Relaxed structures: LiDyS2

Films of LiDyS2 with (11-20) faces were cut to different thicknesses. Each has the bulk's composition, and bare surfaces. Indices refer to the conventional cell of the ordered crystal (R-3m). On the cubic axes of the simpler crystal in which Li and Dy aren't told apart, (11-20) is of the type {110}. The in-plane lattice was held at the bulk's, and all atoms relaxed.

LiDyS2 (R-3m), spin-polarized, relaxed in PBE (VASP):
{"group": "R-3m", "cell": {"a": 3.911, "c": 18.513}, "sites": [["Dy", "3a", 0, 0, 0], ["Li", "3b", 0, 0, 0.5], ["S", "6c", 0, 0, 0.2498]]}

The (11-20) surface of LiDyS2 (R-3m), 3.9 Å film, spin-polarized, relaxed in PBE (VASP):
8
Lattice="6.5718 0.0003 0 -2.3272 6.3608 0 0 0 14.9553" pbc="T T F"
S 0.993 1.639 6.448
S 3.251 4.722 6.448
Dy -1.164 3.18 6.795
Li 3.286 0 7.102
Li 2.122 3.181 7.853
Dy 0 0 8.161
S 4.415 1.542 8.507
S -0.17 4.819 8.507
